Computed properties of Pb2NbO4 (I4/mmm)

This crystal was derived from Ba2NbO4 (I4/mmm) by replacing Ba by Pb.

VASP relaxed the cell in r2SCAN, with PBE PAW potentials (O, Nb_sv, Pb_d), a 520 eV cutoff, Gaussian smearing of 0.1 eV. That geometry also served for the hybrid HSE06 (VASP). A copy was also relaxed with PBEsol (VASP) and the machine-learned potential SevenNet-0.

Computing times, on virtual CPUs of a shared Intel Xeon server
Method | k-points | One run
r2SCAN (VASP) | 9×9×9 | not given
r2SCAN (GPAW) | 9×9×9 | 8.9 min on 8 CPUs
PBEsol (VASP) | 9×9×9 | not given
LAK (VASP) | 9×9×9 | not given
HSE06 (VASP) | 8×8×8 | not given
HSEsol (VASP) | 8×8×8 | not given
SevenNet-0 | n/a | under 1 s on 1 CPU
PBEsol+DMFT (w2dynamics) | 10×10×10 | not given
One run is the wall time to compute the 7-atom cell from scratch, at fixed geometry with those k-points, plus any analysis of its bands, orbitals and charges, which differs between methods. HSE06 (VASP) takes its exact exchange from every second k-point along each axis. HSEsol (VASP) takes its exact exchange from every second k-point along each axis. DMFT's k-points and times are for primitive cells, which can have fewer atoms, and one run covers its bands and all the iterations of its loop.

A machine-learned potential finds that this structure, once disturbed, distorts and gains at least 61 meV per atom. HSE06 tends to make a metal's bands too wide and its moments too large, so a GGA is often nearer to measurement. The density of states is a broadened average over interpolated bands, and can be 20% or more from the value at the Fermi level itself.

Method | Formation energy (eV/atom) | Volume per atom (Å³) | Density of states at E_F (states/eV per atom) | Highest phonon at Γ (cm⁻¹)
r2SCAN | −1.880 | 15.12 | 0.39 | n/a
HSE06 | n/a | n/a | 0.32 | n/a
PBEsol | −1.774 | 14.85 | 0.37 | 545
SevenNet-0 | −1.684 | 15.59 | n/a | 432

It has no band gap in r2SCAN, and the states at the Fermi level are mainly Nb d and Pb p. It has none in HSE06 or HSEsol either. Dynamical mean-field theory (PBEsol+DMFT in w2dynamics; U = 3.1 eV and J = 0.48 eV on Nb d; a static U of 8 eV on O p) describes the paramagnet at 600 K. Such results depend on U and J, and some true Mott insulators stay metals. The paramagnet is a Fermi liquid. It has a mass enhancement of 1.1 and no large unscreened d moment.

At 0 K, PBEsol finds it unstable, with imaginary vibration at the zone centre (down to 32i cm⁻¹).

The crystal is tetragonal (I4/mmm). Its primitive cell in POSCAR format:
Pb2NbO4
1.0
-4.0063 0 0
0 4.0063 0
2.0031 -2.0031 -6.5943
O Nb Pb
4 1 2
Direct
0 0.5 0
0.5 0 0
0.8467 0.8467 0.6934
0.1533 0.1533 0.3066
0 0 0
0.6591 0.6591 0.3182
0.3409 0.3409 0.6818